Relaxed structures: BeTlCl3

Films of BeTlCl3 were cut with (001) or (110) faces. Each has the bulk's composition, and bare surfaces. Indices refer to the conventional cell of the ordered crystal (C2/m). The in-plane lattice was held at the bulk's, and all atoms relaxed.

The (001) surface of BeTlCl3 (C2/m), 10.5 Å film, relaxed in HSE06:
20
Lattice="7.1495 -0.1028 0 -1.5862 6.9721 0 0 0 20.6921" pbc="T T F"
Cl 0.051 2.496 6.414
Cl 3.132 6.3 6.414
Cl 3.356 2.969 6.502
Tl -0.285 5.918 6.498
Be 1.625 2.613 7.586
Be 3.345 4.736 7.586
Tl 5.273 1.417 8.741
Cl 1.62 4.376 8.683
Cl 1.849 1.03 8.764
Cl 4.939 4.847 8.764
Cl -0.217 2.704 11.928
Cl 2.873 6.52 11.928
Cl 3.102 3.175 12.009
Tl -0.551 6.134 11.951
Be 1.377 2.814 13.106
Be 3.097 4.937 13.106
Tl 5.007 1.632 14.194
Cl 1.366 4.581 14.19
Cl 1.59 1.25 14.279
Cl 4.671 5.054 14.279

The (001) surface of BeTlCl3 (C2/m), 10.5 Å film, relaxed in PBEsol:
20
Lattice="6.8961 -0.0003 0 -1.4333 6.7455 0 0 0 20.6921" pbc="T T F"
Cl 0.075 2.383 6.504
Cl 3.148 6.177 6.504
Cl 3.362 2.862 6.633
Tl -0.212 5.756 6.629
Be 1.626 2.529 7.7
Be 3.327 4.629 7.7
Tl 5.174 1.394 8.849
Cl 1.596 4.292 8.783
Cl 1.832 0.963 8.905
Cl 4.902 4.753 8.905
Cl -0.241 2.641 11.787
Tl -0.513 6 11.843
Cl 2.829 6.432 11.787
Cl 3.064 3.103 11.909
Be 1.334 2.765 12.992
Be 3.035 4.865 12.992
Tl 4.873 1.638 14.063
Cl 1.299 4.533 14.059
Cl 1.513 1.218 14.188
Cl 4.586 5.012 14.188

The (001) surface of BeTlCl3 (C2/m), 10.5 Å film, relaxed in r2SCAN:
20
Lattice="6.9884 -0.0008 0 -1.4531 6.8356 0 0 0 20.6921" pbc="T T F"
Cl 0.072 2.434 6.495
Cl 3.17 6.259 6.495
Cl 3.377 2.924 6.62
Tl -0.235 5.849 6.569
Be 1.63 2.579 7.687
Be 3.351 4.705 7.687
Cl 1.608 4.356 8.773
Cl 1.842 1.002 8.888
Tl 5.211 1.439 8.892
Cl 4.938 4.824 8.888
Cl -0.215 2.669 11.804
Tl -0.488 6.054 11.8
Cl 2.88 6.491 11.804
Cl 3.114 3.137 11.919
Be 1.371 2.788 13.005
Be 3.093 4.914 13.005
Tl 4.958 1.644 14.123
Cl 1.345 4.569 14.073
Cl 1.553 1.234 14.197
Cl 4.651 5.059 14.197

The (110) surface of BeTlCl3 (C2/m), 13.5 Å film, relaxed in HSE06:
20
Lattice="5.5114 -0.0322 0 -0.4079 7.1373 0 0 0 25.0827" pbc="T T F"
Cl 1.075 1.958 6.393
Tl 1.151 6.095 7.106
Be -0.035 1.953 7.991
Cl 4.372 0.253 8.159
Cl 4.397 3.649 8.298
Cl 1.127 2.091 9.748
Be -0.05 3.754 10.071
Cl 1.034 5.419 10.212
Tl 4.523 0.087 11.426
Cl 4.331 3.457 11.681
Cl 1.521 0.707 13.402
Tl 1.33 4.078 13.656
Cl 4.411 5.883 14.871
Be 0.391 0.443 15.011
Cl 4.726 2.074 15.335
Cl 1.456 0.515 16.784
Cl 1.48 3.912 16.923
Be 0.376 2.244 17.092
Tl 4.293 5.206 17.977
Cl 4.777 2.207 18.689

The (110) surface of BeTlCl3 (C2/m), 13.5 Å film, relaxed in PBEsol:
20
Lattice="5.2698 -0.0008 0 -0.3509 6.8872 0 0 0 25.0827" pbc="T T F"
Cl 1.11 1.812 6.498
Tl 1.146 5.726 7.213
Be 0.001 1.802 8.091
Cl 4.159 0.142 8.264
Cl 4.179 3.521 8.39
Cl 1.149 1.924 9.846
Be -0.013 3.587 10.15
Cl 1.094 5.237 10.279
Tl 4.292 0.052 11.464
Cl 4.122 3.355 11.76
Cl 1.497 0.697 13.323
Tl 1.327 4 13.619
Cl 4.174 5.703 14.803
Be 0.363 0.466 14.933
Cl 4.47 2.128 15.236
Cl 1.44 0.532 16.692
Cl 1.46 3.911 16.818
Be 0.349 2.251 16.992
Tl 4.122 5.213 17.87
Cl 4.509 2.24 18.585

The (110) surface of BeTlCl3 (C2/m), 13.5 Å film, relaxed in r2SCAN:
20
Lattice="5.2906 0.0338 0 -0.3071 6.9818 0 0 0 25.0827" pbc="T T F"
Cl 1.138 1.879 6.437
Tl 1.223 5.768 7.124
Be 0.02 1.835 8.024
Cl 4.197 0.204 8.177
Cl 4.216 3.597 8.357
Cl 1.171 1.949 9.805
Be 0.025 3.632 10.12
Cl 1.141 5.284 10.223
Tl 4.256 0.09 11.422
Cl 4.186 3.447 11.742
Cl 1.482 0.699 13.341
Tl 1.411 4.056 13.661
Cl 4.22 5.844 14.86
Be 0.353 0.48 14.962
Cl 4.497 2.197 15.278
Cl 1.452 0.549 16.726
Cl 1.471 3.942 16.905
Be 0.357 2.278 17.059
Tl 4.137 5.36 17.959
Cl 4.53 2.267 18.646
